Relaxed structures: WMoS4

One point defect at a time was put into WMoS4: Mo vacancy; O interstitial. The perfect cell has 24 atoms. Its lattice was held, and the atoms relaxed.

A neutral O interstitial in WMoS4 (R3m), 24-atom cell, relaxed in PBE+D3(BJ) (VASP):
25
Lattice="3.1548 5.4643 0 3.1548 -5.4643 0 0 -3.6429 -12.0295" pbc="T T T"
S 4.613 -4.485 -10.636
S 1.437 -4.446 -10.644
S 2.991 -1.754 -10.644
S 3.509 -7.491 -10.429
O 2.175 -6.72 -10.162
S 3.193 -5.479 -7.625
S 1.622 -2.758 -7.61
S 4.764 -2.758 -7.625
S 3.183 -0.017 -7.632
W 1.609 -4.575 -6.052
W 0.033 -1.84 -6.055
W 3.19 -1.838 -6.052
W 1.608 0.893 -6.052
S 3.184 -5.481 -4.483
S 1.608 -2.75 -4.484
S 4.761 -2.749 -4.483
S 3.181 -0.015 -4.485
S 3.011 -3.56 -1.65
S 1.476 -0.868 -1.729
S 4.613 -0.842 -1.748
S 3.067 1.888 -1.729
Mo 4.644 -2.66 -0.178
Mo 6.204 0.04 -0.178
Mo 3.039 0.067 -0.159
Mo 4.577 2.822 -0.105
